Monoclinic Ca2CoTeO6 from first principles

The starting structure is Materials Project mp-552051.

HSE06: hybrid DFT (our DFT code), gave the structure
SevenNet-0: machine-learned potential, relaxed for itself
r2SCAN+rVV10: meta-GGA DFT (our DFT code), relaxed for itself

Computing times, on virtual CPUs of a shared AMD EPYC server
Method | k-points | One run
HSE06 (our DFT code) | 5×4×3 | 2.2 min on 6 CPUs
r2SCAN (our DFT code) | 5×4×3 | 91 s on 2 CPUs
r2SCAN+rVV10 (our DFT code) | 5×4×3 | 64 s on 2 CPUs
rMS-RPBEl (VASP) | 5×4×3 | not given
SevenNet-0 | n/a | under 1 s on 1 CPU
PBEsol+DMFT (w2dynamics) | 6×6×4 | not given
One run is the wall time to compute the 20-atom cell from scratch, at fixed geometry with those k-points, plus any analysis of its bands, orbitals and charges, which differs between methods. DMFT's k-points and times are for primitive cells, which can have fewer atoms, and one run covers its bands and all the iterations of its loop.

Spin-orbit coupling is left out of the properties listed below, though the crystal holds Te. Bulk Ca2CoTeO6 was computed with parallel spins. At its relaxed geometry under PBEsol, one antiparallel start ends within 15 meV per magnetic atom, so the true order is left open.

Property | HSE06 | SevenNet-0 | r2SCAN+rVV10
Band gap (eV) | 3.58 | n/a | 1.33
Formation energy (eV/atom) | −2.095 | n/a | −2.214
Spin moment per atom (μB) | 0.30 | n/a | 0.30
Volume per atom (Å³) | 11.77 | 12.17 | 11.62
Bulk modulus (GPa) | n/a | 125 | n/a

PBEsol in our DFT code disagrees on the band gap, giving 0.18 eV. Dynamical mean-field theory (PBEsol+DMFT in w2dynamics; U = 8.1 eV and J = 0.88 eV on Co d; a static U of 8 eV on O p and 2 eV on Te p) describes the paramagnet at 600 K. Such results depend on U and J, and a gap is typically 0.6 eV off. The paramagnet is an insulator, whose states are 90% Co d just below the gap and 12% just above. It has a gap of about 2.9 eV and unscreened d moments of up to 2.9 μB.

The measured ordered moment of Co is 2.37 μB at 2 K (Augsburger et al., 2005; it includes the orbital moment), while HSE06 gives 2.71 μB.

At 0 K, PBEsol in our DFT code finds no imaginary vibration at the zone centre.

data_Ca2CoTeO6
_symmetry_space_group_name_H-M 'P21/c'
_symmetry_Int_Tables_number 14
_cell_length_a 5.448
_cell_length_b 5.607
_cell_length_c 9.417
_cell_angle_alpha 90
_cell_angle_beta 125.07
_cell_angle_gamma 90
loop_
_atom_site_label
_atom_site_fract_x
_atom_site_fract_y
_atom_site_fract_z
O1 0.8304 0.3089 0.0457
O2 0.2613 0.2817 0.4471
O3 0.6433 0.4669 0.2388
Ca1 0.2354 0.5537 0.2488
Co1 0 0 0
Te1 0.5 0 0.5